Relaxed structures: MgSn3O4

Sheets with different numbers of (001) layers were taken from layered MgSn3O4, stacked as in the bulk. Indices refer to the conventional cell of the ordered crystal (Amm2). Each sheet stands free in vacuum, and its atoms and in-plane lattice relaxed.

A sheet of MgSn3O4 (Amm2), 1 layer, relaxed in PBE+D3(BJ) (GPAW):
8
Lattice="7.5523 0 0 0 3.9174 0 0 0 15.3656" pbc="T T F"
Sn 0 1.959 6.486
Mg 3.776 1.959 7.385
O 0 0 7.563
O 1.816 1.959 7.744
O 5.736 1.959 7.744
O 3.776 0 7.815
Sn 1.785 0 8.873
Sn 5.767 0 8.873

A sheet of MgSn3O4 (Amm2), 2 layers, relaxed in PBE+D3(BJ) (GPAW):
16
Lattice="7.4942 0 0 0 3.9301 0 0 0 20.0645" pbc="T T F"
Sn 0 1.965 6.45
O 0 0 7.489
Mg 3.747 1.965 7.513
O 1.777 1.965 7.762
O 5.717 1.965 7.762
O 3.747 0 7.867
Sn 1.74 0 8.865
Sn 5.754 0 8.865
Sn 3.747 1.965 11.229
Mg 0 1.965 11.966
O 3.747 0 12.253
O 1.944 1.965 12.45
O 5.55 1.965 12.45
O 0 0 12.498
Sn 1.946 0 13.568
Sn 5.548 0 13.568
